Computed properties of CaMnCl4 (P2/m)

The starting structure is a calculated one from the Alexandria database (agm005744427).

VASP relaxed the cell in r2SCAN+rVV10, with PBE PAW potentials (Cl, Ca_sv, Mn_pv), a 500 eV cutoff, Gaussian smearing of 0.02 eV. That geometry also served for the hybrid HSE06 (VASP). A copy was also relaxed with rev-vdW-DF2 (VASP).

Computing times, on virtual CPUs of a shared Intel Xeon server
Method | k-points | One run
r2SCAN+rVV10 (VASP) | 5×7×4 | not given
rev-vdW-DF2 (VASP) | 5×7×4 | not given
r2SCAN+rVV10+SOC (VASP) | 5×7×4 | not given
r2SCAN (VASP) | 5×7×4 | not given
MGGAC (VASP) | 5×7×4 | not given
HSE06 (VASP) | 3×4×2 | not given
HSE06+BSE (VASP) | 5×7×4 | not given
PBEsol+DMFT (w2dynamics) | 10×6×6 | 9.5 min on 8 CPUs
One run is the wall time to compute the 6-atom cell from scratch, at fixed geometry with those k-points, plus any analysis of its bands, orbitals and charges, which differs between methods. The time of a method with +BSE in its name includes its semilocal bands and screening, but not the run whose gap it borrows. DMFT's k-points and times are for primitive cells, which can have fewer atoms, and one run covers its bands and all the iterations of its loop.

The formation energy's elemental references include antiferromagnetic fcc Mn. Bulk CaMnCl4 was computed with parallel spins. At its relaxed geometry under rev-vdW-DF2, one antiparallel start ends within 15 meV per magnetic atom, so the true order is left open.

The crystal is monoclinic (P2/m). Its primitive cell in POSCAR format:
CaMnCl4
1.0
5.7914 0 0.1395
0 3.852 0
-0.2069 0 6.6955
Cl Ca Mn
4 1 1
Direct
0.2376 0 0.3523
0.7624 0 0.6477
0.2481 0.5 0.8141
0.7519 0.5 0.1859
0 0 0
0 0.5 0.5

Band gap (eV): r2SCAN+rVV10 gives 3.26, HSE06 gives 5.00, rev-vdW-DF2 gives 1.89
Formation energy (eV/atom): r2SCAN+rVV10 gives −2.190, rev-vdW-DF2 gives −1.859
Spin moment per atom (μB): r2SCAN+rVV10 gives 0.83, HSE06 gives 0.83, rev-vdW-DF2 gives 0.83
Volume per atom (Å³): r2SCAN+rVV10 gives 24.91, rev-vdW-DF2 gives 24.81
Bulk modulus (GPa): r2SCAN+rVV10 gives 21, rev-vdW-DF2 gives 20
Shear modulus (GPa): r2SCAN+rVV10 gives 12, rev-vdW-DF2 gives 11

In r2SCAN+rVV10 the valence edge is mainly Mn d and Cl p; the conduction edge is mainly Mn d. Local-orbital LDA in the program SIESTA disagrees on the volume per atom, giving 22.65 Å³. Dynamical mean-field theory (PBEsol+DMFT in w2dynamics; U = 6.8 eV and J = 0.76 eV on Mn d; a static U of 4 eV on Cl p) describes the paramagnet at 600 K. Such results depend on U and J, and a gap is typically 0.6 eV off. The paramagnet is an insulator, whose states are 43% Mn d just below the gap and 9% just above. It has a gap of about 5.3 eV and unscreened d moments of up to 4.9 μB. Excitons were added by the Bethe-Salpeter equation (HSE06+BSE, in VASP), on r2SCAN bands moved rigidly to the gap of HSE06. In tests, such excitons' binding energies lay 10 to 90% above those of published calculations. The ions are held still. In a polar crystal their screening weakens the real binding, at times severalfold if it is well under 1 eV. In a magnet the binding energy is rough, and excitons that flip a spin are left out. The equation's k-mesh and limited bands can put its refractive index 5% off, or 10% near the absorption edge. HSE06's gap is often 1 to 3 eV too narrow in a wide-gap crystal, and about 1 eV in a thin film, which puts the excitons too low by as much, and an index up to 15% too high. In HSE06+BSE, the lowest direct exciton's binding energy is 1.18 eV, the lowest bright exciton's energy is 5.06 eV and the mean refractive index at 589 nm is 1.77. The binding energy counts from the smallest direct gap, and that exciton is dark or weak.